Computed properties of Pb4SSeTe2 (Imma)

Pb4SSeTe2 was derived from Pb4SSeTe2 (Cmmm; itself made from PbSe by substitution) by rearranging the S and Te atoms into a pattern of space group Imma.

The geometry is from HSE06 (VASP, 450 eV cutoff) under symmetry constraints. Values from r2SCAN (VASP) follow a separate relaxation.

Computing times, on virtual CPUs of a shared AMD EPYC server
Method | k-points | One run
HSE06 (VASP) | 2×2×2 | 12 min on 16 CPUs
r2SCAN (VASP) | 4×4×4 | 4.1 min on 12 CPUs
N12-SX (VASP) | 2×2×2 | 6.6 min on 16 CPUs
One run is the wall time to compute the 16-atom cell from scratch, at fixed geometry with those k-points, plus any analysis of its bands, orbitals and charges, which differs between methods. Semilocal runs correct the energies, forces and stresses of HSE06 (VASP) for a coarse k-mesh, and a single run's time leaves them out.

A machine-learned potential finds that this structure, once disturbed, distorts and gains at least 18 meV per atom. Spin-orbit coupling is left out of the properties listed below, though the crystal holds Pb and Te. The formation energy's elemental references include the S8 molecule. The HSE06 k-mesh is coarse, which can put its gap about 0.05 eV off.

{"space_group": "Imma (No. 74)", "abc_angstrom": [8.924, 12.615, 8.925], "angles": [90, 90, 90], "sites": [["Te", "4c", 0.25, 0.25, 0.25], ["Se", "4d", 0.25, 0.25, 0.75], ["S", "4a", 0, 0, 0], ["Te", "4b", 0, 0, 0.5], ["Pb", "4e", 0, 0.25, 0.5115], ["Pb", "4e", 0, 0.75, 0.0097], ["Pb", "8g", 0.25, 0.0052, 0.75]]}

Property | Method and value
Band gap (eV) | HSE06 gives 0.47, r2SCAN gives 0.35
Formation energy (eV/atom) | HSE06 gives −0.478, r2SCAN gives −0.546
Volume per atom (Å³) | HSE06 gives 31.40, r2SCAN gives 31.61
Harmonic-mean electron mass (m_e) | r2SCAN gives 0.180

In HSE06 the valence edge is mainly Te p and Pb s; the conduction edge is mainly Pb p and S s. AK13 in the program VASP disagrees on the band gap, giving 1.14 eV. The tight-binding model GFN1-xTB disagrees on the volume per atom, giving 27.55 Å³.

At 0 K, the machine-learned potential PET-OMat-S finds it unstable, with imaginary vibration at the zone centre (down to 87i cm⁻¹). In HSE06 another ordering, of space group Imma, lies 32 meV/atom lower.